Crystal record: MgHg4S2Se3 (R3m)

This crystal was built from MgCd4S2Se3 (R3m; itself made from CdSe by substitution) by replacing Cd by Hg.

How was it computed?
VASP relaxed the cell in r2SCAN, with PBE PAW potentials (Mg, S, Se, Hg), a 450 eV cutoff, Gaussian smearing of 0.02 eV. That geometry also served for the hybrid HSE06 (VASP). A copy was also relaxed with PBEsol (VASP) and the machine-learned potential PET-OMat-S.

Computing times, on virtual CPUs of a shared Intel Xeon server
Method | k-points | One run
r2SCAN (VASP) | 6×6×6 | 5.1 min on 4 CPUs
PBEsol (VASP) | 6×6×6 | 3.5 min on 1 CPU
TPSS (VASP) | 6×6×6 | 23 min on 2 CPUs
HSE06 (VASP) | 4×4×4 | 11 min on 16 CPUs
PET-OMat-S | n/a | under 1 s on 1 CPU
One run is the wall time to compute the 10-atom cell from scratch, at fixed geometry with those k-points, plus any analysis of its bands, orbitals and charges, which differs between methods.

Spin-orbit coupling is left out of the properties listed below, though the crystal holds Hg. The formation energy's elemental references include the S8 molecule.

What does the calculation predict?
Method | Band gap (eV) | Formation energy (eV/atom) | Volume per atom (Å³) | Bulk modulus (GPa)
r2SCAN | 0.00 | −0.480 | 27.50 | n/a
HSE06 | 0.35 | n/a | n/a | n/a
PBEsol | 0.00 | −0.407 | 26.97 | n/a
PET-OMat-S | n/a | −0.392 | 28.40 | 44

It has no band gap in r2SCAN.

What is known of its stability?
At 0 K, PET-OMat-S finds no imaginary vibration in a supercell of 40 atoms.

Where are the atoms?
Trigonal, R3m (No. 160, hexagonal axes), with a = 4.267 Å, c = 52.318 Å
Mg 3a (0, 0, 0.2017)
S 3a (0, 0, 0.7514), 3a (0, 0, 0.5465)
Se 3a (0, 0, 0.3515), 3a (0, 0, 0.1525), 3a (0, 0, 0.9483)
Hg 3a (0, 0, 0.9993), 3a (0, 0, 0.4028), 3a (0, 0, 0.8004), 3a (0, 0, 0.5957)

Mg has 3 S at 2.53 and 1 Se at 2.58 Å.